PtSiS (Pca21)

This crystal was derived from PtSnS (Pca21) by replacing Sn by Si.

Method
Our DFT code relaxed the cell in r2SCAN, with our DFT code's soft PAW datasets, plane waves to 500 eV, Gaussian smearing of 0.1 eV. That geometry also served for the hybrid HSE06 (our DFT code).

Computing times, on virtual CPUs of a shared AMD EPYC server
Method | k-points | One run
r2SCAN (our DFT code) | 5×5×5 | 72 s on 1 CPU
SCAN (VASP) | 5×5×5 | not given
HLE17 (VASP) | 5×5×5 | not given
DD-r2SCANH (VASP) | 3×3×3 | not given
HSE06 (our DFT code) | 5×5×5 | 83 s on 4 CPUs
One run is the wall time to compute the 12-atom cell from scratch, at fixed geometry with those k-points, plus any analysis of its bands, orbitals and charges, which differs between methods. One run of DD-r2SCANH (VASP) leaves out the run for its permittivity.

Spin-orbit coupling is left out of the properties listed below, though the crystal holds Pt. The formation energy's elemental references include the S8 molecule. For the thermal conductivity, force constants were fitted to randomly displaced supercells, with k-meshes of their own, for the phonons' Boltzmann equation with three-phonon, four-phonon and isotope scattering. The crystal is perfect, ordered and at its 0 K volume, and conduction and scattering by electrons are left out. With r2SCAN or PBEsol, half of about 90 measured crystals came within a fifth and nine in ten within a factor of 2, not counting the softest and most anharmonic, for which no value is given. A learned potential lacks long-range dipole forces, and is typically 10 to 25% from DFT.

Structure
The crystal is orthorhombic (Pca21). Its primitive cell in extended XYZ format, in Å:
12
Lattice="5.7988 0 0 0 5.8859 0 0 0 5.7454" pbc="T T T"
S 0.645 0.828 2.248
S 5.154 5.058 5.121
S 2.254 0.828 5.121
S 3.544 5.058 2.248
Si 0.623 3.721 0.604
Si 5.176 2.165 3.477
Si 2.276 3.721 3.477
Si 3.523 2.165 0.604
Pt 5.73 1.54 5.714
Pt 0.069 4.346 2.841
Pt 2.968 1.54 2.841
Pt 2.83 4.346 5.714

Stability
At 0 K, r2SCAN finds no imaginary vibration at the zone centre.

Properties
Method | Band gap (eV) | Formation energy (eV/atom) | Volume per atom (Å³) | Mean lattice thermal conductivity at 300 K (W/(m K))
r2SCAN | 1.45 | −0.843 | 16.34 | 34.2
HSE06 | 1.80 | n/a | n/a | n/a

In r2SCAN the gap is indirect. HLE17 in the program VASP disagrees on the band gap, giving 0.99 eV.